Relaxed structures: Ba2EuCaMg2

In Ba2EuCaMg2, every Ba atom was replaced by Sr or La. Each began in the structure of Ba2EuCaMg2, and the atoms and the lattice relaxed within its symmetry.

Sr2EuCaMg2 (I4/mmm), spin-polarized, not the ground state, relaxed in r2SCAN:
{"group": "I4/mmm", "cell": {"a": 5.865, "c": 27.763}, "sites": [["Ca", "4d", 0, 0.5, 0.25], ["Eu", "4e", 0, 0, 0.1487], ["Mg", "8g", 0, 0.5, 0.0777], ["Sr", "2a", 0, 0, 0], ["Sr", "2b", 0, 0, 0.5], ["Sr", "4e", 0, 0, 0.3495]]}

Sr2EuCaMg2 (I4/mmm), spin-polarized, not the ground state, relaxed in HSE06:
{"group": "I4/mmm", "cell": {"a": 5.916, "c": 28.039}, "sites": [["Ca", "4d", 0, 0.5, 0.25], ["Eu", "4e", 0, 0, 0.1485], ["Mg", "8g", 0, 0.5, 0.0768], ["Sr", "2a", 0, 0, 0], ["Sr", "2b", 0, 0, 0.5], ["Sr", "4e", 0, 0, 0.3505]]}

La2EuCaMg2 (I4/mmm), spin-polarized, relaxed in r2SCAN:
{"group": "I4/mmm", "cell": {"a": 5.658, "c": 26.46}, "sites": [["Ca", "4d", 0, 0.5, 0.25], ["Eu", "4e", 0, 0, 0.1485], ["La", "2a", 0, 0, 0], ["La", "2b", 0, 0, 0.5], ["La", "4e", 0, 0, 0.3529], ["Mg", "8g", 0, 0.5, 0.0742]]}

La2EuCaMg2 (I4/mmm), spin-polarized, relaxed in HSE06:
{"group": "I4/mmm", "cell": {"a": 5.703, "c": 26.865}, "sites": [["Ca", "4d", 0, 0.5, 0.25], ["Eu", "4e", 0, 0, 0.1472], ["La", "2a", 0, 0, 0], ["La", "2b", 0, 0, 0.5], ["La", "4e", 0, 0, 0.358], ["Mg", "8g", 0, 0.5, 0.0711]]}
